Relaxed structures: Ni2P

Films of Ni2P with (10-10) faces were cut to different thicknesses. Each has the bulk's composition, and bare surfaces. The in-plane lattice was held at the bulk's, and all atoms relaxed.

The (10-10) surface of Ni2P (P-62m), 5.0 Å film, relaxed in PBEsol (VASP):
9
Lattice="5.8151 0 0 0 3.3082 0 0 0 17.021" pbc="T T F"
P 5.759 0 6.768
Ni 4.303 1.654 6.758
Ni 2.095 0 7.218
Ni 4.319 0 8.511
Ni 0.538 1.654 8.511
P 2.811 1.654 8.511
Ni 2.095 0 9.803
P 5.759 0 10.253
Ni 4.303 1.654 10.263

The (10-10) surface of Ni2P (P-62m), 10.1 Å film, relaxed in PBEsol (VASP):
18
Lattice="5.8151 0 0 0 3.3082 0 0 0 22.0567" pbc="T T F"
P 5.788 0 6.736
Ni 4.368 1.654 6.782
Ni 2.116 0 7.243
P 2.858 1.654 8.437
Ni 4.368 0 8.589
Ni 0.57 1.654 8.556
Ni 2.127 0 9.846
P 5.798 0 10.184
Ni 3.989 1.654 10.524
Ni 1.081 1.654 11.533
P 2.891 0 11.873
Ni 5.035 0 12.21
Ni 1.461 0 13.468
Ni 3.478 1.654 13.501
P 5.766 1.654 13.62
Ni 5.024 0 14.813
P 2.88 0 15.321
Ni 1.46 1.654 15.274

The (10-10) surface of Ni2P (P-62m), 15.1 Å film, relaxed in PBEsol (VASP):
27
Lattice="5.8151 0 0 0 3.3082 0 0 0 27.0923" pbc="T T F"
P 5.797 0 6.74
Ni 4.373 1.654 6.779
Ni 2.132 0 7.24
P 2.873 1.654 8.434
Ni 0.579 1.654 8.526
Ni 4.381 0 8.594
Ni 2.14 0 9.837
P 0.002 0 10.184
Ni 4.012 1.654 10.539
Ni 1.123 1.654 11.549
P 2.882 0 11.87
Ni 5.035 0 12.225
Ni 1.487 0 13.546
Ni 3.485 1.654 13.546
P 5.78 1.654 13.546
Ni 5.035 0 14.868
P 2.882 0 15.223
Ni 1.123 1.654 15.543
Ni 4.012 1.654 16.554
P 0.002 0 16.908
Ni 2.14 0 17.255
Ni 4.381 0 18.498
Ni 0.579 1.654 18.566
P 2.873 1.654 18.658
Ni 2.132 0 19.852
Ni 4.373 1.654 20.313
P 5.797 0 20.353

The (10-10) surface of Ni2P (P-62m), 20.1 Å film, relaxed in PBEsol (VASP):
36
Lattice="5.8151 0 0 0 3.3082 0 0 0 32.1279" pbc="T T F"
P 5.803 0 6.741
Ni 4.378 1.654 6.778
Ni 2.138 0 7.239
P 2.878 1.654 8.435
Ni 0.582 1.654 8.526
Ni 4.385 0 8.594
Ni 2.143 0 9.837
P 0.005 0 10.184
Ni 4.017 1.654 10.538
Ni 1.128 1.654 11.547
P 2.887 0 11.869
Ni 5.045 0 12.226
Ni 3.483 1.654 13.519
P 5.793 1.654 13.548
Ni 1.491 0 13.55
Ni 5.043 0 14.854
P 2.894 0 15.224
Ni 1.15 1.654 15.561
Ni 4.057 1.654 16.567
P 5.802 0 16.904
Ni 2.136 0 17.274
Ni 4.399 0 18.578
Ni 0.575 1.654 18.609
P 2.885 1.654 18.58
Ni 2.137 0 19.902
P 5.794 0 20.259
Ni 4.036 1.654 20.581
Ni 1.11 1.654 21.59
P 2.913 0 21.944
Ni 5.051 0 22.291
Ni 1.478 0 23.534
Ni 3.49 1.654 23.602
P 5.785 1.654 23.693
Ni 5.046 0 24.889
Ni 1.47 1.654 25.35
P 2.895 0 25.387
